Computed properties of SrRhNiSb2 (P4/nmm)

The starting structure is a calculated one from the Open Quantum Materials Database.

Method
Structure relaxed by r2SCAN in the program VASP. Also run on that structure: the hybrid HSE06 (VASP). Relaxed separately: PBEsol (Quantum ESPRESSO) and the machine-learned potential MACE-MPA-0.

Computing times, on virtual CPUs of a shared Intel Xeon server
Method | k-points | One run
r2SCAN (VASP) | 8×8×3 | not given
r2SCAN (GPAW) | 8×8×3 | 4.7 min on 8 CPUs
PBEsol (Quantum ESPRESSO) | 8×8×3 | not given
HLE17 (VASP) | 8×8×3 | not given
HSE06 (VASP) | 8×8×4 | not given
MACE-MPA-0 | n/a | under 1 s on 1 CPU
PBEsol+DMFT (w2dynamics) | 8×8×4 | not given
One run is the wall time to compute the 10-atom cell from scratch, at fixed geometry with those k-points, plus any analysis of its bands, orbitals and charges, which differs between methods. HSE06 (VASP) takes its exact exchange from every second k-point along each axis. DMFT's k-points and times are for primitive cells, which can have fewer atoms, and one run covers its bands and all the iterations of its loop.

The properties listed below are for a state with no moment on Ni. HSE06 tends to make a metal's bands too wide and its moments too large, so a GGA is often nearer to measurement. The density of states is a broadened average over interpolated bands, and can be 20% or more from the value at the Fermi level itself.

Structure
The crystal is tetragonal (P4/nmm). Its primitive cell in POSCAR format:
SrRhNiSb2
1.0
4.5228 0 0
0 4.5228 0
0 0 10.36
Ni Sr Rh Sb
2 2 2 4
Direct
0.5 0 0.6198
0 0.5 0.3802
0.5 0 0.249
0 0.5 0.751
0 0 0
0.5 0.5 0
0 0 0.5
0.5 0.5 0.5
0.5 0 0.8657
0 0.5 0.1343

Stability
At 0 K, MACE-MPA-0 finds no imaginary vibration in a supercell of 40 atoms.

Properties
Formation energy (eV/atom): r2SCAN gives −0.694, PBEsol gives −0.635, MACE-MPA-0 gives −0.646
Volume per atom (Å³): r2SCAN gives 21.19, PBEsol gives 20.65, MACE-MPA-0 gives 21.71
Bulk modulus (GPa): MACE-MPA-0 gives 76
Density of states at E_F (states/eV per atom): r2SCAN gives 0.69, HSE06 gives 0.49, PBEsol gives 0.72

It has no band gap in r2SCAN, and the states at the Fermi level are mainly Rh d and Ni d. It has none in HSE06 either. Dynamical mean-field theory (PBEsol+DMFT in w2dynamics; U = 8.5 eV and J = 0.93 eV on Ni d; U = 4.5 eV and J = 0.67 eV on Rh d; a static U of 2 eV on Sb p) describes the paramagnet at 600 K. Such results depend on U and J, and some true Mott insulators stay metals. The paramagnet is a Fermi liquid. It has a mass enhancement of 1.2 and no large unscreened d moment.